Computed properties of Sb4ScBi3Se6Te6 (Pm)

Sb4ScBi3Se6Te6 was built from Sb2As2Se3Te3 (R3m; itself made from Bi2Sb2Se3Te3 by substitution) by replacing As by Sc, then replacing 75% of the Sc by Bi in an ordered pattern.

Method
Structure relaxed by r2SCAN+D3(BJ) in the program VASP. Relaxed separately: the hybrid HSE06+D3 (VASP).

Computing times, on virtual CPUs of a shared Intel Xeon server
Method | k-points | One run
r2SCAN+D3(BJ) (VASP) | 5×3×1 | 6.8 min on 4 CPUs
MS0 (VASP) | 5×3×1 | 7 min on 2 CPUs
HSE06+D3 (VASP) | 3×2×1 | 11 min on 16 CPUs
One run is the wall time to compute the 20-atom cell from scratch, at fixed geometry with those k-points, plus any analysis of its bands, orbitals and charges, which differs between methods. Semilocal runs correct the energies, forces and stresses of HSE06+D3 (VASP) for a coarse k-mesh, and a single run's time leaves them out.

Spin-orbit coupling is left out of the properties listed below, though the crystal holds Bi, Sb and Te. HSE06+D3 (VASP): In tests on layered crystals, this functional mostly had a layer's own lattice within 1%, but put the layers 2 to 3% too far apart. The HSE06+D3 k-mesh is coarse, which can put its gap about 0.1 eV off.

Structure
The crystal is monoclinic (Pm). Its primitive cell in fractional coordinates:
a, b, c = 4.165, 7.287, 20.133 Å; α, β, γ = 96.66°, 90°, 90°
Bi 0 0.8011 0.4021
Bi 0.5 0.3 0.4022
Bi 0 0.3081 0.9058
Sc 0.5 0.8008 0.9214
Se 0 0.9731 0.9968
Se 0.5 0.5262 0.0013
Se 0.5 0.9974 0.4956
Se 0 0.4984 0.4957
Se 0 0.1082 0.3252
Se 0.5 0.6077 0.3246
Sb 0 0.7037 0.0887
Sb 0.5 0.1989 0.1
Sb 0 0.1959 0.5876
Sb 0.5 0.6936 0.5862
Te 0.5 0.0878 0.8276
Te 0 0.6295 0.8318
Te 0.5 0.8944 0.1799
Te 0 0.3946 0.1808
Te 0 0.8895 0.6728
Te 0.5 0.3912 0.6738

Properties
Property | r2SCAN+D3(BJ) | HSE06+D3
Band gap (eV) | 0.58 | 0.80
Formation energy (eV/atom) | −0.454 | n/a
Volume per atom (Å³) | 30.35 | 30.16
Harmonic-mean electron mass (m_e) | 0.225 | n/a

In r2SCAN+D3(BJ) the gap is direct in this ordered cell; the valence edge is mainly Te p and Se p; the conduction edge is mainly Te p, Bi p and Sb p. The machine-learned potential PET-OMAD-S+D3(BJ) disagrees on the volume per atom, giving 27.60 Å³. Rev-vdW-DF2 in the program VASP disagrees on the band gap, giving 0.33 eV.

Stability
At 0 K, the machine-learned potential PET-OMAD-S+D3(BJ) finds no imaginary vibration in a supercell of 40 atoms. Its r2SCAN+D3(BJ) energy of mixing from Sb2Sc2Se3Te3 and Sb2Bi2Se3Te3 in the R3m structure is +8 meV/atom.